Relaxed structures: Sc2FeRh5B2

In Sc2FeRh5B2, one Rh atom in 20 (14-fold site) was replaced by Co or Cu. All runs used one cell of 40 atoms, in which the atoms and the lattice relaxed.

Sc2FeRh5B2 (P4/mbm), spin-polarized, relaxed in PBEsol:
{"group": "P4/mbm", "cell": {"a": 9.174, "c": 3.049}, "sites": [["B", "4g", 0.125, 0.375, 0], ["Fe", "2a", 0, 0, 0], ["Rh", "2c", 0, 0.5, 0.5], ["Rh", "8j", 0.0705, 0.2152, 0.5], ["Sc", "4g", 0.1751, 0.6751, 0]]}

Co substituting for Rh (14-fold site) in Sc2FeRh5B2 (P4/mbm), 1 in 20, spin-polarized, relaxed in PBEsol:
40
Lattice="0 0 6.0824 9.1736 -0.0097 0 -0.0097 9.1363 0" pbc="T T T"
Fe 0.021 0.063 0.045
Sc 2.965 1.592 0.004
Sc 7.573 2.952 0.002
B 1.122 3.38 0.029
Fe 4.574 4.56 0.002
Sc 1.596 6.157 0
Rh 7.206 0.647 1.521
Co 0.645 1.976 1.521
Rh 5.231 2.598 1.521
Rh 2.592 3.887 1.521
Rh 9.166 4.526 1.521
Rh 6.56 5.205 1.521
Rh 3.923 6.526 1.521
Rh 8.535 7.165 1.521
Rh 1.969 8.509 1.521
Rh 4.584 9.128 1.521
Fe 0.021 0.063 2.996
B 5.731 1.139 3.044
Sc 2.965 1.592 3.038
Sc 7.573 2.952 3.039
B 1.122 3.38 3.012
Fe 4.574 4.56 3.04
B 8.031 5.711 3.047
Sc 1.596 6.157 3.041
Sc 6.191 7.529 3.042
B 3.431 7.991 3.044
Rh 7.207 0.636 4.562
Rh 0.641 1.965 4.562
Rh 5.232 2.6 4.562
Rh 2.596 3.913 4.562
Rh 9.167 4.557 4.562
Rh 6.556 5.21 4.562
Rh 3.926 6.525 4.562
Rh 8.534 7.187 4.562
Rh 1.96 8.496 4.562
Rh 4.58 9.13 4.562
B 5.731 1.139 6.079
B 8.031 5.711 6.077
Sc 6.191 7.529 6.082
B 3.431 7.991 6.079

Cu substituting for Rh (14-fold site) in Sc2FeRh5B2 (P4/mbm), 1 in 20, spin-polarized, relaxed in PBEsol:
40
Lattice="0 0 6.1248 9.1561 -0.005 0 -0.005 9.1279 0" pbc="T T T"
Fe 0.009 0.026 0.02
Fe 4.569 4.562 0.007
Sc 1.597 6.154 0.001
Sc 6.182 7.529 0
Rh 7.206 0.656 1.531
Cu 0.623 1.963 1.531
Rh 5.22 2.596 1.531
Rh 2.582 3.859 1.531
Rh 9.152 4.512 1.531
Rh 6.549 5.205 1.531
Rh 3.918 6.527 1.531
Rh 8.519 7.146 1.531
Rh 1.96 8.51 1.531
Rh 4.584 9.123 1.531
Fe 0.009 0.026 3.043
B 5.721 1.143 3.064
Sc 2.983 1.586 3.069
Sc 7.534 2.971 3.069
B 1.14 3.416 3.072
Fe 4.569 4.562 3.055
B 8.01 5.707 3.066
Sc 1.597 6.154 3.062
Sc 6.182 7.529 3.063
B 3.431 7.985 3.065
Rh 7.192 0.649 4.594
Rh 0.652 1.96 4.594
Rh 5.217 2.603 4.594
Rh 2.609 3.914 4.594
Rh 9.148 4.557 4.594
Rh 6.545 5.213 4.594
Rh 3.927 6.522 4.594
Rh 8.519 7.181 4.594
Rh 1.969 8.485 4.594
Rh 4.581 9.123 4.594
B 5.721 1.143 6.123
Sc 2.983 1.586 6.118
Sc 7.534 2.971 6.118
B 1.14 3.416 6.115
B 8.01 5.707 6.121
B 3.431 7.985 6.122
